Relaxed structures: MnZnAl4Te8

One point defect at a time was put into MnZnAl4Te8: Al vacancy (site 2 of 2); Al interstitial; Li interstitial. The perfect cell has 28 atoms. Its lattice was held, and the atoms relaxed.

MnZnAl4Te8 (P1), spin-polarized, relaxed in PBEsol:
28
Lattice="2.9451 -6.7325 -0.0003 8.8354 6.7325 0.0003 -2.9451 -1.5948 10.5927" pbc="T T T"
Mn 0.01 0 0
Mn 5.901 0 0
Te 4.287 1.975 0.8
Te 10.177 1.975 0.8
Al 2.948 -2.736 1.342
Al 5.893 3.996 1.342
Te 1.591 -0.596 2.072
Te 7.481 -0.596 2.072
Te 4.535 -3.604 3.267
Te 7.48 3.128 3.267
Al -0.005 -1.451 3.991
Al 5.885 -1.451 3.991
Te 1.366 -6.117 4.474
Te 4.311 0.616 4.474
Zn 2.943 -4.163 5.296
Zn 5.888 2.569 5.297
Te 1.365 -2.21 6.119
Te 7.256 -2.21 6.119
Al 2.94 -0.144 6.601
Al 8.83 -0.144 6.601
Te 4.535 -4.723 7.326
Te 7.48 2.009 7.326
Te -1.353 -0.999 8.52
Te 4.537 -0.999 8.52
Al 2.948 -5.591 9.25
Al 5.893 1.141 9.25
Te 1.342 -3.57 9.793
Te 4.287 3.163 9.793

A neutral Al vacancy (site 2 of 2) in MnZnAl4Te8 (P1), 28-atom cell, spin-polarized, relaxed in PBEsol:
27
Lattice="2.9451 -6.7325 -0.0003 8.8354 6.7325 0.0003 -2.9451 -1.5948 10.5927" pbc="T T T"
Mn 5.818 -0.016 0.017
Te 4.304 1.918 0.717
Te 10.254 1.952 0.733
Al 3.021 -2.718 1.307
Al 5.875 3.914 1.308
Te 1.549 -0.622 1.972
Te 7.426 -0.636 2.01
Te 4.528 -3.617 3.289
Te 7.48 3.134 3.255
Al -0.002 -1.444 3.972
Al 5.85 -1.446 4.002
Te 1.345 -6.121 4.46
Te 4.287 0.632 4.463
Zn 5.873 2.586 5.299
Zn 2.984 -4.193 5.377
Te 1.347 -2.198 6.114
Te 7.233 -2.184 6.132
Al 2.879 -0.081 6.61
Al 8.84 -0.121 6.638
Te 7.472 2.054 7.342
Te 4.364 -4.864 7.466
Te 4.467 -1.009 8.549
Te -1.333 -0.529 8.673
Al 5.874 1.128 9.227
Te 4.271 3.163 9.753
Te 1.747 -3.826 9.942
Mn 5.94 5.142 10.421

A neutral Al interstitial in MnZnAl4Te8 (P1), 28-atom cell, spin-polarized, relaxed in PBEsol:
29
Lattice="2.9451 -6.7325 -0.0003 8.8354 6.7325 0.0003 -2.9451 -1.5948 10.5927" pbc="T T T"
Mn 5.812 -0.008 0.091
Te 4.208 1.969 0.827
Te 10.232 1.963 0.953
Al 2.938 -2.692 1.376
Al 5.781 3.979 1.4
Te 1.576 -0.537 2.016
Te 7.499 -0.523 2.076
Te 7.464 3.144 3.249
Te 4.559 -3.566 3.283
Al -0.004 -1.417 3.913
Al 5.816 -1.371 3.914
Te 1.42 -6.043 4.425
Te 4.261 0.67 4.464
Zn 2.958 -4.085 5.299
Zn 5.972 2.465 5.289
Te 7.415 -2.134 5.946
Te 1.293 -2.194 6.076
Al 2.811 -0.107 6.536
Al 8.971 -0.021 6.592
Te 4.537 -4.651 7.334
Te 7.54 2.087 7.323
Te -1.341 -0.985 8.545
Te 4.303 -0.975 8.54
Al 7.128 -1.505 8.576
Al 6.15 0.887 9.233
Al 2.94 -5.553 9.256
Te 1.314 -3.552 9.808
Te 4.453 2.94 9.956
Mn 8.795 -1.582 10.539

A neutral Li interstitial in MnZnAl4Te8 (P1), 28-atom cell, spin-polarized, relaxed in PBEsol:
29
Lattice="2.9451 -6.7325 -0.0003 8.8354 6.7325 0.0003 -2.9451 -1.5948 10.5927" pbc="T T T"
Te 4.303 1.974 0.765
Te 10.249 1.959 0.775
Al 2.976 -2.706 1.275
Al 5.874 3.996 1.342
Te 1.672 -0.548 2.044
Te 7.519 -0.534 1.974
Te 4.596 -3.597 3.183
Te 7.553 3.125 3.19
Al 5.905 -1.412 3.839
Al 0.041 -1.43 3.902
Te 1.391 -6.1 4.367
Te 4.358 0.659 4.38
Zn 2.927 -4.108 5.121
Zn 6.012 2.514 5.217
Te 7.442 -2.14 5.876
Te 1.387 -2.207 6.052
Al 2.977 -0.155 6.458
Al 8.956 -0.072 6.563
Te 4.413 -4.848 7.184
Te 7.556 2.05 7.274
Li 5.955 -2.86 7.906
Te -1.285 -1.023 8.463
Te 4.432 -0.825 8.543
Al 6.026 1.166 9.23
Al 2.912 -5.585 9.265
Te 1.348 -3.524 9.72
Te 4.495 3.186 9.944
Mn 2.917 -1.599 10.584
Mn -2.793 -1.492 10.574
